Computed properties of InB6Sb7 (R3)

This crystal was modelled from InGa6P7 (R3; itself made from GaP by substitution) by replacing P by Sb, then replacing Ga by B.

Our DFT code relaxed the cell in HSE06, with our DFT code's soft PAW datasets, plane waves to 420 eV, Gaussian smearing of 0.02 eV. A copy was also relaxed with r2SCAN (our DFT code) and the machine-learned potential SevenNet-0+D3(BJ).

Computing times, on virtual CPUs of a shared AMD EPYC server
Method | k-points | One run
HSE06 (our DFT code) | 4×4×4 | 91 s on 4 CPUs
r2SCAN (our DFT code) | 4×4×4 | 60 s on 1 CPU
revTPSS (VASP) | 4×4×4 | not given
SCAN+rVV10 (VASP) | 4×4×4 | not given
HSEsol (our DFT code) | 3×3×3 | 65 s on 2 CPUs
SevenNet-0+D3(BJ) | n/a | under 1 s on 1 CPU
One run is the wall time to compute the 14-atom cell from scratch, at fixed geometry with those k-points, plus any analysis of its bands, orbitals and charges, which differs between methods. Semilocal runs correct the energies, forces and stresses of HSEsol (our DFT code) for a coarse k-mesh, and a single run's time leaves them out.

Spin-orbit coupling is left out of the properties listed below, though the crystal holds Sb.

The crystal is trigonal (R3). Its primitive cell in POSCAR format:
InB6Sb7
1.0
5.0521 2.9168 3.128
-5.0521 2.9168 3.128
0 -5.8337 3.128
Sb B In
7 6 1
Direct
0.7568 0.0875 0.6021
0.0875 0.6021 0.7568
0.3213 0.1704 0.8868
0.6021 0.7568 0.0875
0.8868 0.3213 0.1704
0.1704 0.8868 0.3213
0.4273 0.4273 0.4273
0.0141 0.2946 0.8632
0.2946 0.8632 0.0141
0.5631 0.4141 0.1346
0.8632 0.0141 0.2946
0.1346 0.5631 0.4141
0.4141 0.1346 0.5631
0.7141 0.7141 0.7141

Band gap (eV): HSE06 gives 1.17, r2SCAN gives 0.82
Formation energy (eV/atom): HSE06 gives 0.351, r2SCAN gives 0.351, SevenNet-0+D3(BJ) gives 0.352
Volume per atom (Å³): HSE06 gives 19.75, r2SCAN gives 20.03, SevenNet-0+D3(BJ) gives 19.41
Bulk modulus (GPa): SevenNet-0+D3(BJ) gives 104
Harmonic-mean electron mass (m_e): HSE06 gives 0.305, r2SCAN gives 0.316

In HSE06 the gap is indirect.

At 0 K, SevenNet-0+D3(BJ) finds no imaginary vibration at the zone centre. In HSE06 it is unstable against its elements.